Relaxed structures: MgCd2ZnS4

One point defect at a time was put into strained MgCd2ZnS4: Mg vacancy; S vacancy (next to 1 Cd, 1 Mg and 2 Zn); S interstitial. The perfect cell has 32 atoms. Its lattice was held, and the atoms relaxed.

MgCd2ZnS4 (Pm), under -1.2% of biaxial strain in the (001) plane ({10-10} on the underlying hexagonal axes), relaxed in PBEsol:
{"group": "Pm", "cell": {"a": 6.464, "b": 3.95, "c": 7.045, "beta": 90.05}, "sites": [["Cd", "1a", 0.5013, 0, 0.329], ["Cd", "1b", 0.5045, 0.5, 0.8379], ["Mg", "1b", 0.995, 0.5, 0.4992], ["S", "1a", 0.355, 0, 0.0029], ["S", "1a", 0.8885, 0, 0.3174], ["S", "1b", 0.3706, 0.5, 0.5065], ["S", "1b", 0.8923, 0.5, 0.8408], ["Zn", "1a", 0.9967, 0, 0.9997]]}

A neutral Mg vacancy in MgCd2ZnS4 (Pm), under -1.2% of biaxial strain in the (001) plane ({10-10} on the underlying hexagonal axes), 32-atom cell, spin-polarized, relaxed in PBEsol:
31
Lattice="0 -6.4574 -7.0452 0 6.4705 -7.0444 7.9009 -6.4639 -0.0004" pbc="T T T"
S 0.084 -0.632 -11.877
Cd 3.915 -3.083 -11.773
Mg 6.011 -6.474 -10.581
S 1.975 -4.064 -10.534
S 5.904 -4.02 -10.549
Cd 1.975 3.192 -8.296
Cd 5.917 -9.655 -8.188
S 5.95 -7.14 -8.154
Cd 5.934 -3.191 -8.188
Cd 1.975 -3.108 -8.219
S 5.901 -0.676 -8.154
S 1.975 -0.649 -8.1
S 0.018 -4.16 -7.052
S 3.933 -4.16 -7.052
Zn 3.949 -6.501 -7.042
Zn 0.04 -0.033 -6.998
Zn 3.91 -0.033 -6.998
S 0.006 2.31 -7.003
S 3.944 2.31 -7.003
Zn 0.001 6.427 -7.041
S 7.869 -7.222 -4.767
S 3.866 -7.103 -4.833
S 3.983 -0.758 -4.766
Cd 0.081 -3.279 -4.703
Cd 3.869 -3.279 -4.703
Cd 0.036 3.374 -4.728
Mg 5.84 -6.481 -3.536
S 1.975 -4.324 -3.497
S 5.947 -4.027 -3.504
Mg 1.975 -0.049 -3.531
S 1.975 -0.745 -1.145

A neutral S vacancy (next to 1 Cd, 1 Mg and 2 Zn) in MgCd2ZnS4 (Pm), under -1.2% of biaxial strain in the (001) plane ({10-10} on the underlying hexagonal axes), 32-atom cell, relaxed in PBEsol:
31
Lattice="0 -6.4574 -7.0452 0 6.4705 -7.0444 7.9009 -6.4639 -0.0004" pbc="T T T"
S 7.887 -7.201 -11.904
Cd 3.906 -3.268 -11.782
Mg 5.928 -6.517 -10.586
Mg 1.975 -0.201 -10.569
S 5.924 -4.083 -10.541
S 1.975 -3.884 -10.344
Cd 5.946 -9.752 -8.159
S 5.859 -7.205 -8.171
Cd 5.906 -3.288 -8.158
S 5.993 -0.741 -8.171
Cd 1.975 3.238 -8.222
Cd 1.975 -2.253 -8.13
Zn 0.064 -6.371 -7.074
Zn 3.886 -6.371 -7.074
S 0.173 -4.042 -7.128
S 3.777 -4.042 -7.128
Zn 7.743 -6.573 -6.967
Zn 4.108 -0.109 -6.966
S 0.027 2.189 -7.039
S 3.924 2.189 -7.039
S 3.964 -7.208 -4.859
Cd 0.032 -3.328 -4.757
Cd 3.919 -3.328 -4.757
S 0.047 -0.779 -4.763
S 3.904 -0.779 -4.763
Cd 0.045 3.189 -4.737
Mg 5.923 -6.524 -3.541
S 1.975 -4.232 -3.453
S 5.927 -4.09 -3.497
Mg 1.975 0.133 -3.496
S 1.975 -0.731 -1.151

A neutral S interstitial in MgCd2ZnS4 (Pm), under -1.2% of biaxial strain in the (001) plane ({10-10} on the underlying hexagonal axes), 32-atom cell, relaxed in PBEsol:
33
Lattice="0 -6.4574 -7.0452 0 6.4705 -7.0444 7.9009 -6.4639 -0.0004" pbc="T T T"
S 0.061 -0.649 -11.892
Cd 4.007 -3.184 -11.697
Mg 5.987 -6.431 -10.625
S 5.986 -4.018 -10.45
Mg 1.961 0.029 -10.504
S 2.037 -4.016 -10.438
S 4.914 -7.378 -8.514
S 7.06 -7.377 -8.514
Cd 5.981 -9.869 -8.208
S 5.986 -0.701 -8.182
Cd 5.984 -3.227 -8.099
Cd 2.003 -3.136 -8.115
S 2.172 -0.648 -8.138
Cd 2.062 3.327 -8.115
Zn 4.09 0.014 -7.04
Zn 7.882 0.015 -7.042
S 0.065 -4.147 -6.937
S 3.972 -4.086 -6.922
S 3.999 2.315 -6.935
S 0.094 2.378 -6.92
Zn 3.717 -6.347 -6.842
Zn 0.354 0.118 -6.841
S 4.013 -0.657 -4.846
S 3.95 -7.155 -4.708
Cd 0.064 -3.191 -4.653
S 0.122 -0.691 -4.707
Cd 3.986 -3.127 -4.629
Cd 0.085 3.339 -4.627
Mg 5.987 -6.495 -3.527
S 5.986 -4.086 -3.521
Mg 2.111 0.022 -3.459
S 2.034 -4.022 -3.394
S 1.899 -0.654 -1.093
